Computed properties of Zr4CoRu3Si4 (P-1)

This crystal was modelled from ZrCoSi (Cmcm) by replacing 75% of the Co by Ru in an ordered pattern.

How was it computed?
The geometry is from r2SCAN (our DFT code, 500 eV cutoff) under symmetry constraints. Single-point runs followed with the hybrid HSE06 (our DFT code). Values from PBEsol (our DFT code) and the machine-learned potential SevenNet-l3i5 follow a separate relaxation.

Computing times, on virtual CPUs of a shared AMD EPYC server
Method | k-points | One run
r2SCAN (our DFT code) | 6×6×6 | 2.9 min on 1 CPU
r2SCAN (VASP) | 6×6×6 | not given
PBEsol (our DFT code) | 6×6×6 | 1.9 min on 1 CPU
r2SCAN+rVV10 (our DFT code) | 6×6×6 | 67 s on 2 CPUs
HSE06 (our DFT code) | 6×6×6 | 92 s on 8 CPUs
SevenNet-l3i5 | n/a | under 1 s on 1 CPU
One run is the wall time to compute the 12-atom cell from scratch, at fixed geometry with those k-points, plus any analysis of its bands, orbitals and charges, which differs between methods.

The properties listed below are for a state with no moment on Co. HSE06 tends to make a metal's bands too wide and its moments too large, so a GGA is often nearer to measurement. The density of states is a broadened average over interpolated bands, and can be 20% or more from the value at the Fermi level itself.

Where are the atoms?
The crystal is triclinic (P-1). Its primitive cell in POSCAR format:
Zr4CoRu3Si4
1.0
1.7436 -4.9415 0.0233
3.5167 -0.0137 5.4822
-3.4942 -0.0271 5.4673
Si Ru Co Zr
4 3 1 4
Direct
0.8045 0.4189 0.8095
0.8174 0.9179 0.3378
0.1955 0.5811 0.1905
0.1826 0.0821 0.6622
0 0 0
0.99 0.2746 0.2328
0.01 0.7254 0.7672
0 0.5 0.5
0.3891 0.2752 0.9725
0.3868 0.7806 0.4742
0.6109 0.7248 0.0275
0.6132 0.2194 0.5258

What does the calculation predict?
Property | r2SCAN | HSE06 | PBEsol | SevenNet-l3i5
Formation energy (eV/atom) | −0.879 | n/a | −0.902 | −0.839
Volume per atom (Å³) | 15.82 | n/a | 15.53 | 16.05
Bulk modulus (GPa) | n/a | n/a | 194 | 179
Density of states within 0.4 eV of E_F (states/eV per atom) | 0.51 | 0.39 | 0.55 | n/a
Shear modulus (GPa) | n/a | n/a | 96 | 57
Debye temperature from elasticity (K) | n/a | n/a | 478 | 371

It has no band gap in r2SCAN, and the states at the Fermi level are mainly Zr d and Ru d. It has none in HSE06 either.

What is known of its stability?
At 0 K, PBEsol finds no imaginary vibration at the zone centre.